Relaxed structures: Mg2HgZnO4

One point defect at a time was put into Mg2HgZnO4: Mg vacancy; Zn vacancy; Zn-on-Hg antisite. The perfect cell has 32 atoms. Its lattice was held, and the atoms relaxed.

Mg2HgZnO4 (Amm2), relaxed in r2SCAN:
{"group": "Amm2", "cell": {"a": 3.308, "b": 7.862, "c": 8.429}, "sites": [["Hg", "2a", 0, 0, 0.3184], ["Mg", "4e", 0.5, 0.1817, 0.9926], ["O", "2b", 0.5, 0, 0.1481], ["O", "2b", 0.5, 0, 0.8178], ["O", "4d", 0, 0.189, 0.5227], ["Zn", "2a", 0, 0, 0.6851]]}

A neutral Mg vacancy in Mg2HgZnO4 (Amm2), 32-atom cell, spin-polarized, relaxed in r2SCAN:
31
Lattice="0 7.8624 0 0 0 -8.4288 -6.6169 -3.9312 -4.2144" pbc="T T T"
O -4.963 4.029 -11.183
Hg -6.575 0.106 -10.963
Zn -3.306 4.078 -10.067
O -4.963 0.058 -9.551
O -3.065 2.571 -8.81
O -6.596 -2.42 -8.627
O -3.329 5.443 -8.627
Mg -1.585 1.386 -8.432
Mg -1.676 6.428 -8.368
Mg -4.963 -1.402 -8.254
Hg -6.44 3.517 -7.033
Hg -3.485 3.517 -7.033
O -1.702 0.04 -6.94
O -4.963 -0.385 -6.563
Zn -0.002 0.147 -5.852
Zn -3.262 -0.012 -5.699
O -1.823 3.89 -5.567
O -4.963 3.969 -5.536
O -0.244 6.502 -4.595
O -3.297 -1.419 -4.259
O -6.612 1.504 -4.342
O -3.313 1.504 -4.342
Mg -4.963 -2.409 -4.217
Mg -1.633 2.497 -4.154
Mg -1.723 5.317 -4.218
Mg -4.963 2.544 -4.124
O -1.607 3.971 -2.725
Hg -3.351 0.106 -2.534
Zn -0.046 3.919 -1.484
O -1.485 -0.041 -1.352
O -0.011 2.513 -0.044

A neutral Mg vacancy in Mg2HgZnO4 (Amm2), 32-atom cell, spin-polarized, relaxed in PBE:
31
Lattice="0 7.9716 0 0 0 -8.5227 -6.6978 -3.9858 -4.2614" pbc="T T T"
O -5.023 4.072 -11.31
Hg -6.664 0.084 -11.1
Zn -3.344 4.133 -10.177
O -5.023 0.041 -9.691
O -3.094 2.632 -8.878
O -6.677 -2.441 -8.734
O -3.369 5.531 -8.734
Mg -1.615 1.41 -8.516
Mg -1.692 6.515 -8.468
Mg -5.023 -1.417 -8.36
Hg -6.529 3.612 -7.096
Hg -3.518 3.612 -7.096
O -1.723 0.034 -7.02
O -5.023 -0.414 -6.645
Zn -0.005 0.147 -5.915
Zn -3.314 -0.021 -5.77
O -5.023 4.02 -5.584
O -1.829 3.954 -5.613
O -0.255 6.618 -4.617
O -6.695 1.521 -4.394
O -3.352 1.521 -4.394
Mg -5.023 -2.449 -4.257
O -3.337 -1.454 -4.311
Mg -1.733 5.396 -4.255
Mg -1.657 2.529 -4.206
Mg -5.023 2.566 -4.173
O -1.626 4.02 -2.759
Hg -3.383 0.084 -2.577
Zn -0.035 3.965 -1.509
O -1.52 -0.031 -1.352
O -0.012 2.532 -0.049

A neutral Zn vacancy in Mg2HgZnO4 (Amm2), 32-atom cell, spin-polarized, relaxed in r2SCAN:
31
Lattice="0 7.8624 0 0 0 -8.4288 -6.6169 -3.9312 -4.2144" pbc="T T T"
O -4.724 3.933 -11.43
Zn -3.473 3.851 -9.989
O -5.013 0.102 -9.546
O -3.322 5.408 -8.712
Mg -1.686 1.475 -8.564
Mg -1.638 6.443 -8.604
O -3.374 2.495 -8.545
Mg -4.879 -1.381 -8.283
Mg -4.879 1.369 -8.059
O -1.919 0.002 -7.215
Hg -0.013 3.798 -6.864
Hg -3.081 4.145 -6.899
O -4.872 -0.143 -6.738
Zn -3.17 -0.08 -5.774
O -4.99 3.976 -5.719
O -1.63 4.033 -5.332
O -3.321 1.477 -4.497
Mg -5.005 2.512 -4.389
Mg -4.957 -2.456 -4.35
O -3.269 -1.436 -4.33
Mg -1.764 2.55 -4.069
O -0.013 1.809 -4.002
Mg -1.764 5.3 -3.844
Hg -0.013 7.844 -3.257
O -0.013 5.85 -3.232
Hg -3.561 0.213 -2.685
O -1.77 3.788 -2.524
Zn -0.013 4.004 -1.596
O -1.652 0.045 -1.505
O -0.013 2.474 -0.185
O -0.013 5.39 -0.148

A neutral Zn vacancy in Mg2HgZnO4 (Amm2), 32-atom cell, spin-polarized, relaxed in PBE:
31
Lattice="0 7.9716 0 0 0 -8.5227 -6.6978 -3.9858 -4.2614" pbc="T T T"
O -4.779 3.99 -11.538
Zn -3.496 3.94 -10.102
O -5.056 0.066 -9.678
O -3.36 5.478 -8.771
O -3.399 2.517 -8.673
Mg -1.668 6.527 -8.66
Mg -1.691 1.488 -8.631
Mg -4.929 -1.398 -8.357
Mg -4.938 1.391 -8.214
O -1.945 0.004 -7.277
Hg -3.203 4.094 -6.962
Hg -0.013 3.946 -6.946
O -4.943 -0.091 -6.835
Zn -3.228 -0.046 -5.841
O -5.078 4.02 -5.741
O -1.668 4.052 -5.417
O -3.363 1.492 -4.509
Mg -5.033 -2.498 -4.37
O -3.325 -1.469 -4.412
Mg -5.056 2.541 -4.398
Mg -1.794 2.588 -4.096
O -0.013 1.879 -3.952
Mg -1.786 5.377 -3.953
O -0.013 5.971 -3.44
Hg -0.013 -0.005 -3.322
Hg -3.521 0.108 -2.701
O -1.781 3.895 -2.573
Zn -0.013 4.031 -1.606
O -1.646 0.034 -1.48
O -0.013 2.514 -0.169
O -0.013 5.476 -0.167

A neutral Zn-on-Hg antisite in Mg2HgZnO4 (Amm2), 32-atom cell, relaxed in r2SCAN:
{"group": "Imm2", "cell": {"a": 7.862, "b": 13.234, "c": 8.429}, "sites": [["Hg", "2a", 0, 0, 0.3202], ["Hg", "4d", 0, 0.2466, 0.3156], ["Mg", "8e", 0.1784, 0.3765, 0.0042], ["Mg", "8e", 0.1838, 0.124, 0.986], ["O", "4c", 0.1774, 0.5, 0.4956], ["O", "4c", 0.1879, 0, 0.5238], ["O", "4d", 0, 0.1227, 0.1429], ["O", "4d", 0, 0.1262, 0.8147], ["O", "4d", 0, 0.3775, 0.8227], ["O", "4d", 0, 0.3872, 0.1701], ["O", "8e", 0.1907, 0.2498, 0.5234], ["Zn", "2a", 0, 0, 0.6857], ["Zn", "2b", 0, 0.5, 0.3217], ["Zn", "2b", 0, 0.5, 0.6766], ["Zn", "4d", 0, 0.2527, 0.6853]]}

A neutral Zn-on-Hg antisite in Mg2HgZnO4 (Amm2), 32-atom cell, relaxed in PBE:
{"group": "Imm2", "cell": {"a": 7.972, "b": 13.396, "c": 8.523}, "sites": [["Hg", "2b", 0, 0.5, 0.6801], ["Hg", "4d", 0, 0.2523, 0.6847], ["Mg", "8e", 0.179, 0.1235, 0.9962], ["Mg", "8e", 0.1841, 0.376, 0.013], ["O", "4c", 0.1778, 0, 0.5045], ["O", "4c", 0.1881, 0.5, 0.4767], ["O", "4d", 0, 0.1125, 0.8312], ["O", "4d", 0, 0.1227, 0.1769], ["O", "4d", 0, 0.374, 0.184], ["O", "4d", 0, 0.377, 0.8566], ["O", "8e", 0.1909, 0.2503, 0.4772], ["Zn", "2a", 0, 0, 0.3231], ["Zn", "2a", 0, 0, 0.6785], ["Zn", "2b", 0, 0.5, 0.3143], ["Zn", "4d", 0, 0.2477, 0.3147]]}
